Crystal record: Cs2H2S (I4/mmm)

Cs2H2S was modelled from Rb2H2S (I4/mmm) by replacing Rb by Cs.

Method
We optimised the atoms and lattice with plane-wave HSE06 in VASP, keeping the symmetry. We then ran RPA@r2SCAN (VASP) on the result. For comparison we relaxed it with r2SCAN (VASP).

Computing times, on virtual CPUs of a shared Intel Xeon server
Method | k-points | One run
HSE06 (VASP) | 4×4×4 | not given
r2SCAN (VASP) | 6×6×6 | not given
rSCAN (Quantum ESPRESSO) | 6×6×6 | 3.8 min on 1 CPU
DSH (VASP) | 3×3×3 | not given
RPA@r2SCAN (VASP) | n/a | not given
HSE06+BSE (VASP) | 6×6×6 | not given
One run is the wall time to compute the 5-atom cell from scratch, at fixed geometry with those k-points, plus any analysis of its bands, orbitals and charges, which differs between methods. One run of DSH (VASP) leaves out the run for its permittivity. Semilocal runs correct the energies, forces and stresses of HSE06 (VASP) for a coarse k-mesh, and a single run's time leaves them out. The time of a method with +BSE in its name includes its semilocal bands and screening, but not the run whose gap it borrows. The RPA's time for a cell covers about twenty starts of its program, on the primitive cell and several k-meshes, which count as one run.

The formation energy's elemental references include the S8 molecule. The RPA's numerical error is about 5 meV per atom in a crystal with a clear gap and 15 in one without, or at times three times that, so it doesn't resolve smaller differences.

Properties
Property | Method and value
Band gap (eV) | HSE06 gives 3.45, r2SCAN gives 2.88
Formation energy (eV/atom) | HSE06 gives −0.648, r2SCAN gives −0.751, RPA@r2SCAN gives −0.788
Volume per atom (Å³) | HSE06 gives 27.59, r2SCAN gives 27.35
Harmonic-mean electron mass (m_e) | r2SCAN gives 0.442

In HSE06 the gap is indirect; the valence edge is mainly S p; the conduction edge is mainly Cs d and H s. LDA in the program GPAW disagrees on the volume per atom, giving 24.07 Å³. The hybrid DSH in the program VASP disagrees on the band gap, giving 4.58 eV. Excitons were added by the Bethe-Salpeter equation (HSE06+BSE, in VASP), on r2SCAN bands moved rigidly to the gap of HSE06. In tests, such excitons' binding energies lay 10 to 90% above those of published calculations. The ions are held still. In a polar crystal their screening weakens the real binding, at times severalfold if it is well under 1 eV. The equation's k-mesh and limited bands can put its refractive index 5% off, or 10% near the absorption edge. HSE06's gap is often 1 to 3 eV too narrow in a wide-gap crystal, and about 1 eV in a thin film, which puts the excitons too low by as much, and an index up to 15% too high. In HSE06+BSE, the lowest direct exciton's binding energy is 0.72 eV, the lowest bright exciton's energy is 3.00 eV and the mean refractive index at 589 nm is 2.17. The binding energy counts from the smallest direct gap, and that exciton is bright.

Stability
At 0 K, PBEsol in the program Quantum ESPRESSO finds it unstable, with imaginary vibration at the zone centre (down to 106i cm⁻¹), though r2SCAN finds no imaginary vibration at the zone centre.

Structure
The crystal is tetragonal (I4/mmm). Its primitive cell in extended XYZ format, in Å:
5
Lattice="-2.9442 2.9442 3.9793 2.9442 -2.9442 3.9793 2.9442 2.9442 -3.9793" pbc="T T T"
H 0 0 3.605
H 0 0 4.354
S 0 0 0
Cs 0 2.944 1.99
Cs 2.944 0 1.99